Relaxed structures: AuCu3Sn4

Shear strain was applied to AuCu3Sn4 between [1-100] and [0001]. The strain is the decrease of the right angle between them, in hundredths of a radian. Only the atoms relaxed in the strained cells.

AuCu3Sn4 (P-6m2), +1.8% shear strain between [1-100] and [0001], relaxed in PBEsol (VASP):
{"group": "Cm", "cell": {"a": 7.233, "b": 4.176, "c": 20.464, "beta": 91.03}, "sites": [["Au", "2a", 0, 0, 0.3102], ["Au", "2a", 0.5, 0.5, 0.6898], ["Cu", "2a", 0, 0, 0.0605], ["Cu", "2a", 0.0001, 0, 0.5601], ["Cu", "2a", 0.0002, 0, 0.1809], ["Cu", "2a", 0.4999, 0.5, 0.8191], ["Cu", "2a", 0.4999, 0.5, 0.9395], ["Cu", "2a", 0.4999, 0.5, 0.4399], ["Sn", "2a", 0.1664, 0.5, 0.2394], ["Sn", "2a", 0.1665, 0.5, 0], ["Sn", "2a", 0.1666, 0.5, 0.5], ["Sn", "2a", 0.1668, 0.5, 0.7606], ["Sn", "2a", 0.3332, 0, 0.8796], ["Sn", "2a", 0.3333, 0, 0.619], ["Sn", "2a", 0.3336, 0, 0.1204], ["Sn", "2a", 0.3336, 0, 0.381]]}

AuCu3Sn4 (P-6m2), +3.6% shear strain between [1-100] and [0001], relaxed in PBEsol (VASP):
{"group": "Cm", "cell": {"a": 7.234, "b": 4.176, "c": 20.467, "beta": 92.06}, "sites": [["Au", "2a", 0, 0, 0.3102], ["Au", "2a", 0, 0, 0.6898], ["Cu", "2a", 0.0002, 0, 0.1808], ["Cu", "2a", 0.0003, 0, 0.5601], ["Cu", "2a", 0.4998, 0.5, 0.8192], ["Cu", "2a", 0.4999, 0.5, 0.9395], ["Cu", "2a", 0.4999, 0.5, 0.4399], ["Cu", "2a", 0.5, 0.5, 0.0605], ["Sn", "2a", 0.166, 0.5, 0.2394], ["Sn", "2a", 0.1662, 0.5, 0], ["Sn", "2a", 0.1665, 0.5, 0.5], ["Sn", "2a", 0.1668, 0.5, 0.7606], ["Sn", "2a", 0.3334, 0, 0.8795], ["Sn", "2a", 0.3334, 0, 0.619], ["Sn", "2a", 0.3337, 0, 0.1205], ["Sn", "2a", 0.334, 0, 0.381]]}

AuCu3Sn4 (P-6m2), +5.4% shear strain between [1-100] and [0001], relaxed in PBEsol (VASP):
{"group": "Cm", "cell": {"a": 7.236, "b": 4.176, "c": 20.471, "beta": 93.09}, "sites": [["Au", "2a", 0.0001, 0, 0.6898], ["Au", "2a", 0.5, 0.5, 0.3103], ["Cu", "2a", 0.0002, 0, 0.1808], ["Cu", "2a", 0.0004, 0, 0.5601], ["Cu", "2a", 0.4997, 0.5, 0.8192], ["Cu", "2a", 0.4998, 0.5, 0.4399], ["Cu", "2a", 0.4999, 0.5, 0.9396], ["Cu", "2a", 0.4999, 0.5, 0.0604], ["Sn", "2a", 0.1654, 0.5, 0.2395], ["Sn", "2a", 0.1658, 0.5, 0.0001], ["Sn", "2a", 0.1663, 0.5, 0.5001], ["Sn", "2a", 0.1666, 0.5, 0.7606], ["Sn", "2a", 0.3337, 0, 0.619], ["Sn", "2a", 0.3337, 0, 0.8794], ["Sn", "2a", 0.3338, 0, 0.1205], ["Sn", "2a", 0.3346, 0, 0.3809]]}
